Computed properties of PdSn3P4 (Pc)

This crystal was built from PdSi3P4 (I-42m) by replacing Si by Sn, then rearranging the Sn and Pd atoms into a pattern of space group Pc.

VASP relaxed the cell in r2SCAN, with PBE PAW potentials (P, Pd, Sn_d), a 450 eV cutoff, Gaussian smearing of 0.1 eV. That geometry also served for the hybrid HSE06 (VASP). A copy was also relaxed with the machine-learned potential SevenNet-l3i5.

Computing times, on virtual CPUs of a shared Intel Xeon server
Method | k-points | One run
r2SCAN (VASP) | 5×5×4 | not given
r2SCAN (GPAW) | 5×5×4 | 8.6 min on 8 CPUs
MS2 (VASP) | 5×5×4 | not given
HSE06 (VASP) | 6×6×4 | not given
SevenNet-l3i5 | n/a | under 1 s on 1 CPU
One run is the wall time to compute the 16-atom cell from scratch, at fixed geometry with those k-points, plus any analysis of its bands, orbitals and charges, which differs between methods. HSE06 (VASP) takes its exact exchange from every second k-point along each axis.

The formation energy's elemental references include orthorhombic P. HSE06 tends to make a metal's bands too wide and its moments too large, so a GGA is often nearer to measurement. The density of states is a broadened average over interpolated bands, and can be 20% or more from the value at the Fermi level itself.

{"space_group": "Pc (No. 7)", "abc_angstrom": [7.081, 8.223, 7.11], "angles": [90, 109.92, 90], "sites": [["Sn", "2a", 0.528, 0.6374, 0.4974], ["Sn", "2a", 0.9753, 0.1132, 0.0045], ["Sn", "2a", 0.9912, 0.3677, 0.4886], ["Pd", "2a", 0.5074, 0.1257, 0.5062], ["P", "2a", 0.6084, 0.3579, 0.3814], ["P", "2a", 0.1576, 0.1203, 0.3907], ["P", "2a", 0.1338, 0.6316, 0.3779], ["P", "2a", 0.5984, 0.0987, 0.8533]]}

Property | Method and value
Formation energy (eV/atom) | r2SCAN gives −0.055, SevenNet-l3i5 gives −0.075
Volume per atom (Å³) | r2SCAN gives 24.33, SevenNet-l3i5 gives 24.66
Bulk modulus (GPa) | SevenNet-l3i5 gives 47
Density of states within 0.4 eV of E_F (states/eV per atom) | r2SCAN gives 0.25, HSE06 gives 0.18

It has no band gap in r2SCAN. It has none in HSE06 either.

At 0 K, SevenNet-l3i5 finds no imaginary vibration at the zone centre. In r2SCAN another ordering, of space group Fmm2, lies 50 meV/atom lower.